Relaxed structures: MgZnO2

In MgZnO2, every O atom was replaced by S, Se or Te. Each began in the structure of MgZnO2, and the atoms and the lattice relaxed within its symmetry.

MgZnS2 (Cm), relaxed in r2SCAN (VASP):
{"group": "Cm", "cell": {"a": 6.781, "b": 11.743, "c": 6.35, "beta": 90.01}, "sites": [["Mg", "2a", 0.003, 0, 0.5008], ["Mg", "4b", 0.3316, 0.3317, 0.0005], ["S", "2a", 0.0105, 0, 0.8858], ["S", "2a", 0.3448, 0, 0.3721], ["S", "4b", 0.3276, 0.3277, 0.3862], ["S", "4b", 0.4947, 0.1613, 0.8711], ["Zn", "2a", 0.3374, 0, 0.0024], ["Zn", "4b", 0.4983, 0.1648, 0.5025]]}

MgZnSe2 (Cm), relaxed in r2SCAN (VASP):
{"group": "Cm", "cell": {"a": 7.12, "b": 12.324, "c": 6.697, "beta": 90.01}, "sites": [["Mg", "2a", 0.0027, 0, 0.5018], ["Mg", "4b", 0.332, 0.3318, 0.0014], ["Se", "2a", 0.011, 0, 0.8853], ["Se", "2a", 0.3443, 0, 0.3714], ["Se", "4b", 0.3271, 0.3277, 0.3858], ["Se", "4b", 0.4952, 0.1614, 0.8705], ["Zn", "2a", 0.3379, 0, 0.0025], ["Zn", "4b", 0.4977, 0.1649, 0.5028]]}

MgZnSe2 (Cm), relaxed in PBEsol (VASP):
{"group": "Cm", "cell": {"a": 7.104, "b": 12.301, "c": 6.669, "beta": 90.01}, "sites": [["Mg", "2a", 0.33, 0, 0.4988], ["Mg", "4b", 0.0019, 0.3315, 0.9987], ["Se", "2a", 0.3213, 0, 0.1134], ["Se", "2a", 0.4869, 0.5, 0.6293], ["Se", "4b", 0.0067, 0.3269, 0.6127], ["Se", "4b", 0.3393, 0.3394, 0.1306], ["Zn", "2a", 0.4955, 0.5, 0.9972], ["Zn", "4b", 0.3353, 0.3353, 0.4977]]}

MgZnTe2 (Cm), relaxed in r2SCAN (VASP):
{"group": "Cm", "cell": {"a": 7.702, "b": 13.331, "c": 7.275, "beta": 90.03}, "sites": [["Mg", "2a", 0.3313, 0, 0.498], ["Mg", "4b", 0.0011, 0.3316, 0.9974], ["Te", "2a", 0.3195, 0, 0.1144], ["Te", "2a", 0.4879, 0.5, 0.6304], ["Te", "4b", 0.0079, 0.3265, 0.6132], ["Te", "4b", 0.3386, 0.3395, 0.1317], ["Zn", "2a", 0.4936, 0.5, 0.9968], ["Zn", "4b", 0.3364, 0.3359, 0.4971]]}

MgZnTe2 (Cm), relaxed in PBEsol (VASP):
{"group": "Cm", "cell": {"a": 7.664, "b": 13.268, "c": 7.232, "beta": 90.02}, "sites": [["Mg", "2a", 0.3306, 0, 0.4989], ["Mg", "4b", 0.0013, 0.3313, 0.9974], ["Te", "2a", 0.3185, 0, 0.1135], ["Te", "2a", 0.4858, 0.5, 0.6309], ["Te", "4b", 0.0086, 0.3257, 0.6118], ["Te", "4b", 0.3394, 0.3402, 0.1326], ["Zn", "2a", 0.494, 0.5, 0.9964], ["Zn", "4b", 0.3363, 0.3357, 0.4973]]}
